Monoclinic CsBeBrCl2 from first principles

CsBeBrCl2 was derived from CsBeCl3 (Cmc21) by replacing 33.3% of the Cl by Br in an ordered pattern.

Method
Structure relaxed by r2SCAN in our DFT code. Also run on that structure: the hybrid HSE06 (our DFT code). Relaxed separately: PBEsol (our DFT code).

Computing times, on virtual CPUs of a shared AMD EPYC server
Method | k-points | One run
r2SCAN (our DFT code) | 5×5×5 | 87 s on 1 CPU
PBEsol (our DFT code) | 5×5×5 | 55 s on 1 CPU
MS2 (VASP) | 5×5×5 | not given
DD-RSH-CAM (VASP) | 3×3×3 | not given
HSE06 (our DFT code) | 3×3×3 | 57 s on 1 CPU
One run is the wall time to compute the 10-atom cell from scratch, at fixed geometry with those k-points, plus any analysis of its bands, orbitals and charges, which differs between methods. One run of DD-RSH-CAM (VASP) leaves out the run for its permittivity.

The formation energy's elemental references include the Br2 molecule.

Structure
data_CsBeBrCl2
_symmetry_space_group_name_H-M 'Cc'
_symmetry_Int_Tables_number 9
_cell_length_a 7.424
_cell_length_b 14.157
_cell_length_c 5.973
_cell_angle_alpha 90
_cell_angle_beta 90.12
_cell_angle_gamma 90
loop_
_atom_site_label
_atom_site_fract_x
_atom_site_fract_y
_atom_site_fract_z
Be1 0.4885 0.0699 0.4167
Cl1 0.4814 0.0627 0.059
Cl2 0.2729 0.1433 0.5025
Br1 0.2447 0.3659 0.0011
Cs1 0.0125 0.1369 0.0035

Properties
Property | Method and value
Band gap (eV) | r2SCAN gives 5.83, HSE06 gives 6.40, PBEsol gives 5.08
Formation energy (eV/atom) | r2SCAN gives −1.877, PBEsol gives −1.691
Volume per atom (Å³) | r2SCAN gives 31.39, PBEsol gives 31.17
Mean static permittivity | r2SCAN gives 5.2, PBEsol gives 5.4
Harmonic-mean electron mass (m_e) | r2SCAN gives 0.417, PBEsol gives 0.406

In r2SCAN the gap is nearly direct; the valence edge is mainly Br p and Cl p; the conduction edge is mainly Cs s. The hybrid DD-RSH-CAM in the program VASP disagrees on the band gap, giving 8.50 eV.

Stability
At 0 K, r2SCAN finds no imaginary vibration at the zone centre, though PBEsol finds almost no stiffness against one strain.